Relaxed structures: TaWS2Se2

One point defect at a time was put into TaWS2Se2: Se vacancy (next to 3 W); Ta-on-W antisite. The perfect cell has 24 atoms. Its lattice was held, and the atoms relaxed.

A neutral Se vacancy (next to 3 W) in TaWS2Se2 (P3m1), 24-atom cell, relaxed in PBE+D3(BJ):
{"group": "P3m1", "cell": {"a": 6.579, "c": 12.379}, "sites": [["S", "1a", 0, 0, 0.8843], ["S", "1c", "2/3", "1/3", 0.1153], ["S", "3d", 0.0075, 0.5037, 0.8803], ["S", "3d", 0.1664, 0.3327, 0.1148], ["Se", "1c", "2/3", "1/3", 0.3804], ["Se", "3d", 0.1665, 0.3331, 0.3812], ["Se", "3d", 0.5011, 0.0021, 0.6236], ["Ta", "1a", 0, 0, 0.2398], ["Ta", "3d", 0.0011, 0.5005, 0.2395], ["W", "1c", "2/3", "1/3", 0.7605], ["W", "3d", 0.1606, 0.3212, 0.7594]]}

A neutral Ta-on-W antisite in TaWS2Se2 (P3m1), 24-atom cell, relaxed in PBE+D3(BJ):
{"group": "P3m1", "cell": {"a": 6.579, "c": 12.379}, "sites": [["S", "1a", 0, 0, 0.1146], ["S", "1b", "1/3", "2/3", 0.8816], ["S", "3d", 0.0003, 0.5002, 0.1139], ["S", "3d", 0.339, 0.1695, 0.8832], ["Se", "1a", 0, 0, 0.3799], ["Se", "1b", "1/3", "2/3", 0.6243], ["Se", "3d", 0.0002, 0.5001, 0.3802], ["Se", "3d", 0.3365, 0.1682, 0.623], ["Ta", "1a", 0, 0, 0.7621], ["Ta", "1b", "1/3", "2/3", 0.2386], ["Ta", "3d", 0.3337, 0.1669, 0.2388], ["W", "3d", 0.5004, 0.0008, 0.7606]]}
